Computed properties of MnCo2Al (P4/mmm)

This crystal was derived from MnCo2Al (Fm-3m) by rearranging the Al and Mn atoms into a pattern of space group P4/mmm.

We optimised the atoms and lattice with plane-wave r2SCAN in VASP, keeping the symmetry. For comparison we relaxed it with PBEsol (VASP).

Computing times, on virtual CPUs of a shared Intel Xeon server
Method | k-points | One run
r2SCAN (VASP) | 5×5×5 | not given
r2SCAN (GPAW) | 5×5×5 | 28 min on 8 CPUs
PBEsol (VASP) | 5×5×5 | not given
mBEEF (VASP) | 5×5×5 | not given
PBEsol+DMFT (w2dynamics) | 6×6×6 | not given
One run is the wall time to compute the 16-atom cell from scratch, at fixed geometry with those k-points, plus any analysis of its bands, orbitals and charges, which differs between methods. DMFT's k-points and times are for primitive cells, which can have fewer atoms, and one run covers its bands and all the iterations of its loop.

r2SCAN tends to overstate a metal's moments. The formation energy's elemental references include antiferromagnetic fcc Mn. The spins were started parallel, and another order may lie lower.

The crystal is tetragonal (P4/mmm). Its primitive cell in POSCAR format:
MnCo2Al
1.0
0 -5.6717 0
0 0 5.6717
-5.6584 0 0
Al Mn Co
4 4 8
Direct
0.5 0.5 0.5
0.5 0 0
0 0.5 0
0 0 0
0 0 0.5
0 0.5 0.5
0.5 0 0.5
0.5 0.5 0
0.7518 0.2482 0.7465
0.7518 0.7518 0.2535
0.2482 0.2482 0.2535
0.2482 0.7518 0.7465
0.2482 0.7518 0.2535
0.2482 0.2482 0.7465
0.7518 0.7518 0.7465
0.7518 0.2482 0.2535

Property | Method and value
Formation energy (eV/atom) | r2SCAN gives −0.363, PBEsol gives −0.327
Spin moment per atom (μB) | r2SCAN gives 1.03, PBEsol gives 1.01
Volume per atom (Å³) | r2SCAN gives 11.38, PBEsol gives 11.14

It has no band gap in r2SCAN, and the states at the Fermi level are mainly Co d and Mn d. Dynamical mean-field theory (PBEsol+DMFT in w2dynamics; U = 7.3 eV and J = 0.88 eV on Co d; U = 6 eV and J = 0.76 eV on Mn d) describes the paramagnet at 600 K. Such results depend on U and J. The paramagnet is a bad metal, in which d electrons of Mn scatter too strongly to form quasiparticles, so it has no mass enhancement. It has unscreened d moments of up to 3.3 μB.

The measured formation enthalpy is −0.2861 eV/atom at 298 K (Yin et al., 2013; on samples of about this composition whose sites are disordered; it is an enthalpy at finite temperature), while r2SCAN gives −0.363 eV/atom.

At 0 K, the machine-learned potential PET-OMat-S finds no imaginary vibration at the zone centre. In r2SCAN another ordering, of space group Fm-3m, lies 29 meV/atom lower.